Relaxed structures: Ag2CuAl3

In Ag2CuAl3, every Ag atom was replaced by Ru or Rh. Each began in the structure of Ag2CuAl3, and the atoms and the lattice relaxed within its symmetry.

Ag2CuAl3 (P3m1), relaxed in PBEsol (our DFT code):
{"group": "P3m1", "cell": {"a": 2.872, "c": 12.88}, "sites": [["Ag", "1a", 0, 0, 0.3273], ["Ag", "1b", "1/3", "2/3", 0.5123], ["Al", "1b", "1/3", "2/3", 0.9843], ["Al", "1c", "2/3", "1/3", 0.1598], ["Al", "1c", "2/3", "1/3", 0.6824], ["Cu", "1a", 0, 0, 0.8339]]}

Ag2CuAl3 (P3m1), relaxed in WC (Quantum ESPRESSO):
{"group": "P3m1", "cell": {"a": 2.877, "c": 12.876}, "sites": [["Ag", "1a", 0, 0, 0.3271], ["Ag", "1b", "1/3", "2/3", 0.5125], ["Al", "1b", "1/3", "2/3", 0.9841], ["Al", "1c", "2/3", "1/3", 0.1595], ["Al", "1c", "2/3", "1/3", 0.6828], ["Cu", "1a", 0, 0, 0.8339]]}

Ag2CuAl3 (P3m1), relaxed in r2SCAN+D3(BJ)-ATM+SOC (our DFT code):
{"group": "P3m1", "cell": {"a": 2.859, "c": 12.96}, "sites": [["Ag", "1a", 0, 0, 0.3266], ["Ag", "1b", "1/3", "2/3", 0.5123], ["Al", "1b", "1/3", "2/3", 0.985], ["Al", "1c", "2/3", "1/3", 0.1579], ["Al", "1c", "2/3", "1/3", 0.6835], ["Cu", "1a", 0, 0, 0.8347]]}

Ag2CuAl3 (P3m1), relaxed in rMS-RPBEl (VASP):
{"group": "P3m1", "cell": {"a": 2.899, "c": 12.953}, "sites": [["Ag", "1a", 0, 0, 0.3258], ["Ag", "1b", "1/3", "2/3", 0.5126], ["Al", "1b", "1/3", "2/3", 0.9846], ["Al", "1c", "2/3", "1/3", 0.1596], ["Al", "1c", "2/3", "1/3", 0.6825], ["Cu", "1a", 0, 0, 0.8349]]}

Ag2CuAl3 (P3m1), relaxed in HSE06 (our DFT code):
{"group": "P3m1", "cell": {"a": 2.905, "c": 13.026}, "sites": [["Ag", "1a", 0, 0, 0.326], ["Ag", "1b", "1/3", "2/3", 0.5116], ["Al", "1b", "1/3", "2/3", 0.9866], ["Al", "1c", "2/3", "1/3", 0.158], ["Al", "1c", "2/3", "1/3", 0.6825], ["Cu", "1a", 0, 0, 0.8352]]}

Ag2CuAl3 (P3m1), relaxed in optB88-vdW (SIESTA):
{"group": "P3m1", "cell": {"a": 2.933, "c": 13.135}, "sites": [["Ag", "1a", 0, 0, 0.3275], ["Ag", "1b", "1/3", "2/3", 0.5118], ["Al", "1b", "1/3", "2/3", 0.9842], ["Al", "1c", "2/3", "1/3", 0.1582], ["Al", "1c", "2/3", "1/3", 0.6837], ["Cu", "1a", 0, 0, 0.8347]]}

Ru2CuAl3 (P3m1), relaxed in PBEsol (our DFT code):
{"group": "P3m1", "cell": {"a": 2.77, "c": 12.514}, "sites": [["Al", "1b", "1/3", "2/3", 0.9899], ["Al", "1c", "2/3", "1/3", 0.1745], ["Al", "1c", "2/3", "1/3", 0.6667], ["Cu", "1a", 0, 0, 0.8303], ["Ru", "1a", 0, 0, 0.337], ["Ru", "1b", "1/3", "2/3", 0.5016]]}

Ru2CuAl3 (P3m1), relaxed in WC (Quantum ESPRESSO):
{"group": "P3m1", "cell": {"a": 2.774, "c": 12.511}, "sites": [["Al", "1b", "1/3", "2/3", 0.9897], ["Al", "1c", "2/3", "1/3", 0.1742], ["Al", "1c", "2/3", "1/3", 0.667], ["Cu", "1a", 0, 0, 0.8304], ["Ru", "1a", 0, 0, 0.3368], ["Ru", "1b", "1/3", "2/3", 0.5019]]}

Ru2CuAl3 (P3m1), relaxed in r2SCAN+D3(BJ)-ATM+SOC (our DFT code):
{"group": "P3m1", "cell": {"a": 2.766, "c": 12.512}, "sites": [["Al", "1b", "1/3", "2/3", 0.9904], ["Al", "1c", "2/3", "1/3", 0.1738], ["Al", "1c", "2/3", "1/3", 0.6669], ["Cu", "1a", 0, 0, 0.8308], ["Ru", "1a", 0, 0, 0.3361], ["Ru", "1b", "1/3", "2/3", 0.502]]}

Ru2CuAl3 (P3m1), relaxed in rMS-RPBEl (VASP):
{"group": "P3m1", "cell": {"a": 2.785, "c": 12.594}, "sites": [["Al", "1b", "1/3", "2/3", 0.99], ["Al", "1c", "2/3", "1/3", 0.1751], ["Al", "1c", "2/3", "1/3", 0.6661], ["Cu", "1a", 0, 0, 0.83], ["Ru", "1a", 0, 0, 0.3373], ["Ru", "1b", "1/3", "2/3", 0.5015]]}

Ru2CuAl3 (P3m1), relaxed in HSE06 (our DFT code):
{"group": "P3m1", "cell": {"a": 2.777, "c": 12.551}, "sites": [["Al", "1b", "1/3", "2/3", 0.9924], ["Al", "1c", "2/3", "1/3", 0.1772], ["Al", "1c", "2/3", "1/3", 0.6625], ["Cu", "1a", 0, 0, 0.83], ["Ru", "1a", 0, 0, 0.3371], ["Ru", "1b", "1/3", "2/3", 0.5008]]}

Ru2CuAl3 (P3m1), relaxed in optB88-vdW (SIESTA):
{"group": "P3m1", "cell": {"a": 2.815, "c": 12.681}, "sites": [["Al", "1b", "1/3", "2/3", 0.9907], ["Al", "1c", "2/3", "1/3", 0.1749], ["Al", "1c", "2/3", "1/3", 0.6661], ["Cu", "1a", 0, 0, 0.8301], ["Ru", "1a", 0, 0, 0.3367], ["Ru", "1b", "1/3", "2/3", 0.5015]]}

Rh2CuAl3 (P3m1), relaxed in PBEsol (our DFT code):
{"group": "P3m1", "cell": {"a": 2.788, "c": 12.409}, "sites": [["Al", "1b", "1/3", "2/3", 0.9893], ["Al", "1c", "2/3", "1/3", 0.1762], ["Al", "1c", "2/3", "1/3", 0.666], ["Cu", "1a", 0, 0, 0.8295], ["Rh", "1a", 0, 0, 0.3285], ["Rh", "1b", "1/3", "2/3", 0.5105]]}

Rh2CuAl3 (P3m1), relaxed in WC (Quantum ESPRESSO):
{"group": "P3m1", "cell": {"a": 2.795, "c": 12.4}, "sites": [["Al", "1b", "1/3", "2/3", 0.9892], ["Al", "1c", "2/3", "1/3", 0.1758], ["Al", "1c", "2/3", "1/3", 0.6663], ["Cu", "1a", 0, 0, 0.8297], ["Rh", "1a", 0, 0, 0.3282], ["Rh", "1b", "1/3", "2/3", 0.5109]]}

Rh2CuAl3 (P3m1), relaxed in r2SCAN+D3(BJ)-ATM+SOC (our DFT code):
{"group": "P3m1", "cell": {"a": 2.782, "c": 12.421}, "sites": [["Al", "1b", "1/3", "2/3", 0.9899], ["Al", "1c", "2/3", "1/3", 0.1752], ["Al", "1c", "2/3", "1/3", 0.6664], ["Cu", "1a", 0, 0, 0.8301], ["Rh", "1a", 0, 0, 0.3271], ["Rh", "1b", "1/3", "2/3", 0.5113]]}

Rh2CuAl3 (P3m1), relaxed in rMS-RPBEl (VASP):
{"group": "P3m1", "cell": {"a": 2.805, "c": 12.496}, "sites": [["Al", "1b", "1/3", "2/3", 0.9894], ["Al", "1c", "2/3", "1/3", 0.1766], ["Al", "1c", "2/3", "1/3", 0.6656], ["Cu", "1a", 0, 0, 0.8292], ["Rh", "1a", 0, 0, 0.3287], ["Rh", "1b", "1/3", "2/3", 0.5105]]}

Rh2CuAl3 (P3m1), relaxed in HSE06 (our DFT code):
{"group": "P3m1", "cell": {"a": 2.799, "c": 12.463}, "sites": [["Al", "1b", "1/3", "2/3", 0.992], ["Al", "1c", "2/3", "1/3", 0.1777], ["Al", "1c", "2/3", "1/3", 0.6628], ["Cu", "1a", 0, 0, 0.8297], ["Rh", "1a", 0, 0, 0.3264], ["Rh", "1b", "1/3", "2/3", 0.5114]]}

Rh2CuAl3 (P3m1), relaxed in optB88-vdW (SIESTA):
{"group": "P3m1", "cell": {"a": 2.84, "c": 12.563}, "sites": [["Al", "1b", "1/3", "2/3", 0.9904], ["Al", "1c", "2/3", "1/3", 0.1762], ["Al", "1c", "2/3", "1/3", 0.6653], ["Cu", "1a", 0, 0, 0.8294], ["Rh", "1a", 0, 0, 0.3279], ["Rh", "1b", "1/3", "2/3", 0.5108]]}

Ru2CuAl3 (P3m1), held on the lattice of Ag2CuAl3, relaxed in r2SCAN (our DFT code):
{"group": "P3m1", "cell": {"a": 2.873, "c": 13.006}, "sites": [["Al", "1b", "1/3", "2/3", 0.9908], ["Al", "1c", "2/3", "1/3", 0.1806], ["Al", "1c", "2/3", "1/3", 0.6611], ["Cu", "1a", 0, 0, 0.8286], ["Ru", "1a", 0, 0, 0.3393], ["Ru", "1b", "1/3", "2/3", 0.4995]]}

Ru2CuAl3 (P3m1), held on the lattice of Ag2CuAl3, relaxed in PBEsol (our DFT code):
{"group": "P3m1", "cell": {"a": 2.872, "c": 12.88}, "sites": [["Al", "1b", "1/3", "2/3", 0.9897], ["Al", "1c", "2/3", "1/3", 0.1805], ["Al", "1c", "2/3", "1/3", 0.662], ["Cu", "1a", 0, 0, 0.8284], ["Ru", "1a", 0, 0, 0.3398], ["Ru", "1b", "1/3", "2/3", 0.4997]]}

Ru2CuAl3 (P3m1), held on the lattice of Ag2CuAl3, relaxed in WC (Quantum ESPRESSO):
{"group": "P3m1", "cell": {"a": 2.877, "c": 12.877}, "sites": [["Al", "1b", "1/3", "2/3", 0.9894], ["Al", "1c", "2/3", "1/3", 0.1804], ["Al", "1c", "2/3", "1/3", 0.6622], ["Cu", "1a", 0, 0, 0.8284], ["Ru", "1a", 0, 0, 0.3396], ["Ru", "1b", "1/3", "2/3", 0.5]]}

Ru2CuAl3 (P3m1), held on the lattice of Ag2CuAl3, relaxed in r2SCAN+D3(BJ)-ATM+SOC (our DFT code):
{"group": "P3m1", "cell": {"a": 2.86, "c": 12.956}, "sites": [["Al", "1b", "1/3", "2/3", 0.9908], ["Al", "1c", "2/3", "1/3", 0.1797], ["Al", "1c", "2/3", "1/3", 0.6619], ["Cu", "1a", 0, 0, 0.8289], ["Ru", "1a", 0, 0, 0.3389], ["Ru", "1b", "1/3", "2/3", 0.4998]]}

Ru2CuAl3 (P3m1), held on the lattice of Ag2CuAl3, relaxed in rMS-RPBEl (VASP):
{"group": "P3m1", "cell": {"a": 2.899, "c": 12.953}, "sites": [["Al", "1b", "1/3", "2/3", 0.9903], ["Al", "1c", "2/3", "1/3", 0.1806], ["Al", "1c", "2/3", "1/3", 0.6605], ["Cu", "1a", 0, 0, 0.8303], ["Ru", "1a", 0, 0, 0.3394], ["Ru", "1b", "1/3", "2/3", 0.4989]]}

Ru2CuAl3 (P3m1), held on the lattice of Ag2CuAl3, relaxed in HSE06 (our DFT code):
{"group": "P3m1", "cell": {"a": 2.905, "c": 13.026}, "sites": [["Al", "1b", "1/3", "2/3", 0.9933], ["Al", "1c", "2/3", "1/3", 0.1874], ["Al", "1c", "2/3", "1/3", 0.653], ["Cu", "1a", 0, 0, 0.8276], ["Ru", "1a", 0, 0, 0.3399], ["Ru", "1b", "1/3", "2/3", 0.4988]]}

Ru2CuAl3 (P3m1), held on the lattice of Ag2CuAl3, relaxed in optB88-vdW (SIESTA):
{"group": "P3m1", "cell": {"a": 2.932, "c": 13.135}, "sites": [["Al", "1b", "1/3", "2/3", 0.9909], ["Al", "1c", "2/3", "1/3", 0.1828], ["Al", "1c", "2/3", "1/3", 0.6599], ["Cu", "1a", 0, 0, 0.827], ["Ru", "1a", 0, 0, 0.3403], ["Ru", "1b", "1/3", "2/3", 0.4992]]}
